Computed properties of HfTiCO (R3m)

The starting structure is that of TiN (Fm-3m), with N replaced by equal parts of C and O and half of the Ti replaced by Hf in one ordered arrangement.

The geometry is from r2SCAN (VASP, 520 eV cutoff) under symmetry constraints. Values from PBEsol (VASP) and the machine-learned potential SevenNet-0 follow a separate relaxation.

Computing times, on virtual CPUs of a shared server
Method | k-points | One run
r2SCAN (VASP) | 13×13×13 | not given
r2SCAN (GPAW) | 13×13×13 | 6.9 min on 6 CPUs
PBEsol (VASP) | 13×13×13 | not given
LAK (VASP) | 13×13×13 | not given
SevenNet-0 | n/a | under 1 s on 1 CPU
One run is the wall time to compute the 4-atom cell from scratch, at fixed geometry with those k-points, plus any analysis of its bands, orbitals and charges, which differs between methods.

The density of states is a broadened average over interpolated bands, and can be 20% or more from the value at the Fermi level itself. The formation energy's elemental references include diamond-cubic C.

{"space_group": "R3m (No. 160, hexagonal axes)", "abc_angstrom": [3.151, 3.151, 15.566], "angles": [90, 90, 120], "sites": [["C", "3a", 0, 0, 0.7536], ["O", "3a", 0, 0, 0.2495], ["Ti", "3a", 0, 0, 0.4906], ["Hf", "3a", 0, 0, 0.0063]]}

Method | Formation energy (eV/atom) | Volume per atom (Å³) | Bulk modulus (GPa) | Density of states within 0.4 eV of E_F (states/eV per atom)
r2SCAN | −1.981 | 11.15 | n/a | 0.36
PBEsol | −1.876 | 10.91 | n/a | 0.36
SevenNet-0 | −1.796 | 11.24 | 171 | n/a

It has no band gap in r2SCAN, and the states at the Fermi level are mainly Ti d and Hf d.

At 0 K, SevenNet-0 finds no imaginary vibration in a supercell of 32 atoms.